Relaxed structures: Sr2CuGaO3S

The amount of Sn in Sr2CuGaO3S was varied, by putting it in place of one Ga atom in cells of 64 and 32 atoms. In each cell the atoms and the lattice relaxed.

Sr2CuGaO3S (P4/nmm), relaxed in r2SCAN+rVV10:
{"group": "P4/nmm", "origin": 2, "cell": {"a": 3.846, "c": 15.648}, "sites": [["Cu", "2a", 0.25, 0.75, 0], ["Ga", "2c", 0.25, 0.25, 0.3109], ["O", "2c", 0.25, 0.25, 0.4307], ["O", "4f", 0.25, 0.75, 0.2877], ["S", "2c", 0.25, 0.25, 0.0903], ["Sr", "2c", 0.25, 0.25, 0.5868], ["Sr", "2c", 0.25, 0.25, 0.8165]]}

Sr2CuGaO3S (P4/nmm), relaxed in HSE06:
{"group": "P4/nmm", "origin": 2, "cell": {"a": 3.862, "c": 15.77}, "sites": [["Cu", "2a", 0.25, 0.75, 0], ["Ga", "2c", 0.25, 0.25, 0.3123], ["O", "2c", 0.25, 0.25, 0.431], ["O", "4f", 0.25, 0.75, 0.2889], ["S", "2c", 0.25, 0.25, 0.0915], ["Sr", "2c", 0.25, 0.25, 0.5864], ["Sr", "2c", 0.25, 0.25, 0.8146]]}

Sn substituting for Ga in Sr2CuGaO3S (P4/nmm), 12.5% Sn, relaxed in r2SCAN:
{"group": "I4mm", "cell": {"a": 7.798, "c": 31.427}, "sites": [["Cu", "8d", 0, 0.249, 0.5002], ["Cu", "8d", 0, 0.2515, 0.0012], ["Ga", "2a", 0, 0, 0.8434], ["Ga", "4b", 0, 0.5, 0.3432], ["Ga", "8c", 0.2499, 0.2499, 0.1552], ["O", "2a", 0, 0, 0.2853], ["O", "2a", 0, 0, 0.7829], ["O", "4b", 0, 0.5, 0.2834], ["O", "8c", 0.25, 0.25, 0.2148], ["O", "8d", 0, 0.2467, 0.8545], ["O", "8d", 0, 0.2499, 0.1441], ["O", "8d", 0, 0.2499, 0.6439], ["O", "8d", 0, 0.2641, 0.3574], ["S", "2a", 0, 0, 0.4556], ["S", "2a", 0, 0, 0.9568], ["S", "4b", 0, 0.5, 0.4563], ["S", "8c", 0.2499, 0.2499, 0.5455], ["Sn", "2a", 0, 0, 0.3499], ["Sr", "2a", 0, 0, 0.0923], ["Sr", "2a", 0, 0, 0.2061], ["Sr", "2a", 0, 0, 0.5918], ["Sr", "2a", 0, 0, 0.7049], ["Sr", "4b", 0, 0.5, 0.0921], ["Sr", "4b", 0, 0.5, 0.2056], ["Sr", "8c", 0.2437, 0.2437, 0.9085], ["Sr", "8c", 0.2448, 0.2448, 0.7922]]}

Sn substituting for Ga in Sr2CuGaO3S (P4/nmm), 12.5% Sn, relaxed in PBEsol:
{"group": "I4mm", "cell": {"a": 7.775, "c": 30.974}, "sites": [["Cu", "8d", 0, 0.2488, 0.5], ["Cu", "8d", 0, 0.2514, 0.0012], ["Ga", "2a", 0, 0, 0.8443], ["Ga", "4b", 0, 0.5, 0.3442], ["Ga", "8c", 0.25, 0.25, 0.1542], ["O", "2a", 0, 0, 0.2847], ["O", "2a", 0, 0, 0.7828], ["O", "4b", 0, 0.5, 0.2834], ["O", "8c", 0.2497, 0.2497, 0.7149], ["O", "8d", 0, 0.2471, 0.8555], ["O", "8d", 0, 0.2499, 0.1431], ["O", "8d", 0, 0.2499, 0.6428], ["O", "8d", 0, 0.2632, 0.3591], ["S", "2a", 0, 0, 0.4554], ["S", "2a", 0, 0, 0.9572], ["S", "4b", 0, 0.5, 0.4567], ["S", "8c", 0.2496, 0.2496, 0.5451], ["Sn", "2a", 0, 0, 0.3503], ["Sr", "2a", 0, 0, 0.0913], ["Sr", "2a", 0, 0, 0.2055], ["Sr", "2a", 0, 0, 0.5908], ["Sr", "2a", 0, 0, 0.7044], ["Sr", "4b", 0, 0.5, 0.0911], ["Sr", "4b", 0, 0.5, 0.2052], ["Sr", "8c", 0.2434, 0.2434, 0.9097], ["Sr", "8c", 0.2443, 0.2443, 0.7924]]}

Sn substituting for Ga in Sr2CuGaO3S (P4/nmm), 12.5% Sn, relaxed in r2SCAN+rVV10:
{"group": "I4mm", "cell": {"a": 7.773, "c": 31.228}, "sites": [["Cu", "8d", 0, 0.249, 0.5002], ["Cu", "8d", 0, 0.2515, 0.0012], ["Ga", "2a", 0, 0, 0.8438], ["Ga", "4b", 0, 0.5, 0.3436], ["Ga", "8c", 0.2499, 0.2499, 0.1548], ["O", "2a", 0, 0, 0.2853], ["O", "2a", 0, 0, 0.783], ["O", "4b", 0, 0.5, 0.2834], ["O", "8c", 0.25, 0.25, 0.7148], ["O", "8d", 0, 0.2469, 0.8549], ["O", "8d", 0, 0.2499, 0.1438], ["O", "8d", 0, 0.2499, 0.6436], ["O", "8d", 0, 0.2638, 0.3577], ["S", "2a", 0, 0, 0.4554], ["S", "2a", 0, 0, 0.9567], ["S", "4b", 0, 0.5, 0.4561], ["S", "8c", 0.2499, 0.2499, 0.5456], ["Sn", "2a", 0, 0, 0.3503], ["Sr", "2a", 0, 0, 0.0919], ["Sr", "2a", 0, 0, 0.206], ["Sr", "2a", 0, 0, 0.5915], ["Sr", "2a", 0, 0, 0.7048], ["Sr", "4b", 0, 0.5, 0.0918], ["Sr", "4b", 0, 0.5, 0.2055], ["Sr", "8c", 0.2438, 0.2438, 0.9089], ["Sr", "8c", 0.245, 0.245, 0.7923]]}

Sn substituting for Ga in Sr2CuGaO3S (P4/nmm), 12.5% Sn, relaxed in HSE06:
{"group": "I4mm", "cell": {"a": 7.806, "c": 31.472}, "sites": [["Cu", "8d", 0, 0.2492, 0.5003], ["Cu", "8d", 0, 0.2512, 0.0013], ["Ga", "2a", 0, 0, 0.8429], ["Ga", "4b", 0, 0.5, 0.3428], ["Ga", "8c", 0.2498, 0.2498, 0.1555], ["O", "2a", 0, 0, 0.2852], ["O", "2a", 0, 0, 0.7826], ["O", "4b", 0, 0.5, 0.2831], ["O", "8c", 0.25, 0.25, 0.2149], ["O", "8d", 0, 0.2465, 0.8541], ["O", "8d", 0, 0.2499, 0.1444], ["O", "8d", 0, 0.2499, 0.6442], ["O", "8d", 0, 0.2641, 0.357], ["S", "2a", 0, 0, 0.4552], ["S", "2a", 0, 0, 0.9561], ["S", "4b", 0, 0.5, 0.4558], ["S", "8c", 0.25, 0.25, 0.5466], ["Sn", "2a", 0, 0, 0.3495], ["Sr", "2a", 0, 0, 0.0927], ["Sr", "2a", 0, 0, 0.2063], ["Sr", "2a", 0, 0, 0.5923], ["Sr", "2a", 0, 0, 0.7049], ["Sr", "4b", 0, 0.5, 0.0926], ["Sr", "4b", 0, 0.5, 0.2057], ["Sr", "8c", 0.2438, 0.2438, 0.9078], ["Sr", "8c", 0.2445, 0.2445, 0.792]]}

Sn substituting for Ga in Sr2CuGaO3S (P4/nmm), 25% Sn, spin-polarized, relaxed in r2SCAN:
32
Lattice="-3.934 3.934 0 -3.934 -3.934 0 3.934 0 15.7139" pbc="T T T"
Cu -1.967 -1.977 0.047
Cu -3.944 0 0.047
Cu 0.01 0 0.047
Cu -1.967 1.977 0.047
S -3.934 -1.967 1.43
S -3.934 1.967 1.43
Sr -5.901 0 2.903
Sr -1.967 0 2.902
O -1.967 -1.969 4.525
O -3.936 0 4.525
O 0.002 0 4.525
O -1.967 1.969 4.525
Ga -3.934 -1.967 4.864
Ga -3.934 1.967 4.864
Sr -5.901 0 6.429
Sr -1.967 0 6.426
O -3.934 -1.967 6.742
O -3.934 1.967 6.742
O -1.967 0 8.864
O 1.967 0 8.934
Sr 0 -1.967 9.143
Sr 0 1.967 9.143
Ga -1.967 0 10.746
Sn 1.967 0 10.98
O -1.967 -1.875 11.175
O -3.842 0 11.175
O -0.092 0 11.175
O -1.967 1.875 11.175
Sr 0 -1.967 12.866
Sr 0 1.967 12.866
S -1.967 0 14.352
S 1.967 0 14.382

Sn substituting for Ga in Sr2CuGaO3S (P4/nmm), 25% Sn, spin-polarized, relaxed in PBEsol:
32
Lattice="-3.9233 3.9233 0 -3.9233 -3.9233 0 3.9233 0 15.4804" pbc="T T T"
Cu -1.962 -1.965 0.044
Cu -3.926 0 0.044
Cu 0.003 0 0.044
Cu -1.962 1.965 0.044
S -3.923 -1.962 1.4
S -3.923 1.962 1.4
Sr -5.885 0 2.824
Sr -1.962 0 2.825
O -1.962 -1.964 4.424
O -3.925 0 4.424
O 0.002 0 4.424
O -1.962 1.964 4.424
Ga -3.923 -1.962 4.759
Ga -3.923 1.962 4.759
Sr -5.885 0 6.313
Sr -1.962 0 6.317
O -3.923 -1.962 6.644
O -3.923 1.962 6.644
O -1.962 0 8.73
O 1.962 0 8.779
Sr 0 -1.962 9.013
Sr 0 1.962 9.013
Ga -1.962 0 10.618
Sn 1.962 0 10.831
O -1.962 -1.872 11.057
O -3.834 0 11.057
O -0.09 0 11.057
O -1.962 1.872 11.057
Sr 0 -1.962 12.714
Sr 0 1.962 12.714
S -1.962 0 14.164
S 1.962 0 14.169

Sn substituting for Ga in Sr2CuGaO3S (P4/nmm), 25% Sn, spin-polarized, relaxed in r2SCAN+rVV10:
32
Lattice="-3.921 3.921 0 -3.921 -3.921 0 3.921 0 15.6139" pbc="T T T"
Cu -1.961 -1.971 0.046
Cu -3.931 0 0.046
Cu 0.01 0 0.046
Cu -1.961 1.971 0.046
S -3.921 -1.961 1.427
S -3.921 1.961 1.427
Sr -5.882 0 2.873
Sr -1.961 0 2.871
O -1.961 -1.962 4.486
O -3.923 0 4.486
O 0.002 0 4.486
O -1.961 1.962 4.486
Ga -3.921 -1.961 4.82
Ga -3.921 1.961 4.82
Sr -5.882 0 6.386
Sr -1.961 0 6.381
O -3.921 -1.961 6.698
O -3.921 1.961 6.698
O -1.961 0 8.805
O 1.961 0 8.876
Sr 0 -1.961 9.089
Sr 0 1.961 9.089
Ga -1.961 0 10.686
Sn 1.961 0 10.921
O -1.961 -1.869 11.114
O -3.829 0 11.114
O -0.092 0 11.114
O -1.961 1.869 11.114
Sr 0 -1.961 12.796
Sr 0 1.961 12.796
S -1.961 0 14.256
S 1.961 0 14.295

Sn substituting for Ga in Sr2CuGaO3S (P4/nmm), 25% Sn, spin-polarized, relaxed in HSE06:
32
Lattice="-3.9371 3.9371 0 -3.9371 -3.9371 0 3.9371 0 15.7355" pbc="T T T"
Cu -1.969 -1.976 0.056
Cu -3.945 0 0.056
Cu 0.008 0 0.056
Cu -1.969 1.976 0.056
S -3.937 -1.969 1.482
S -3.937 1.969 1.482
Sr -5.906 0 2.92
Sr -1.969 0 2.915
O -1.969 -1.971 4.541
O -3.939 0 4.541
O 0.002 0 4.541
O -1.969 1.971 4.541
Ga -3.937 -1.969 4.88
Ga -3.937 1.969 4.88
Sr -5.906 0 6.448
Sr -1.969 0 6.439
O -3.937 -1.969 6.749
O -3.937 1.969 6.749
O -1.969 0 8.853
O 1.969 0 8.943
Sr 0 -1.969 9.151
Sr 0 1.969 9.151
Ga -1.969 0 10.734
Sn 1.969 0 10.988
O -1.969 -1.873 11.165
O -3.841 0 11.165
O -0.096 0 11.165
O -1.969 1.873 11.165
Sr 0 -1.969 12.853
Sr 0 1.969 12.853
S -1.969 0 14.367
S 1.969 0 14.409
